Relaxed structures: Pt2PdNiSi4

In Pt2PdNiSi4, every Pt atom was replaced by Ru, Ir or Au. Each began in the structure of Pt2PdNiSi4, and the atoms and the lattice relaxed within its symmetry.

Ru2PdNiSi4 (Pm), relaxed in PBEsol (VASP):
{"group": "Pm", "cell": {"a": 5.592, "b": 3.046, "c": 6.216, "beta": 90.51}, "sites": [["Ni", "1b", 0.998, 0.5, 0.2001], ["Pd", "1b", 0.4963, 0.5, 0.2992], ["Ru", "1a", 0.0075, 0, 0.8106], ["Ru", "1a", 0.5058, 0, 0.6946], ["Si", "1a", 0.1713, 0, 0.4414], ["Si", "1a", 0.6918, 0, 0.0543], ["Si", "1b", 0.3125, 0.5, 0.938], ["Si", "1b", 0.8168, 0.5, 0.5618]]}

Ir2PdNiSi4 (Pm), relaxed in PBEsol (VASP):
{"group": "Pm", "cell": {"a": 5.39, "b": 3.413, "c": 5.973, "beta": 90.37}, "sites": [["Ir", "1a", 0.0066, 0, 0.8096], ["Ir", "1a", 0.5042, 0, 0.6957], ["Ni", "1b", 0.9971, 0.5, 0.1981], ["Pd", "1b", 0.4962, 0.5, 0.3019], ["Si", "1a", 0.1677, 0, 0.4209], ["Si", "1a", 0.688, 0, 0.0756], ["Si", "1b", 0.3152, 0.5, 0.9233], ["Si", "1b", 0.825, 0.5, 0.5749]]}
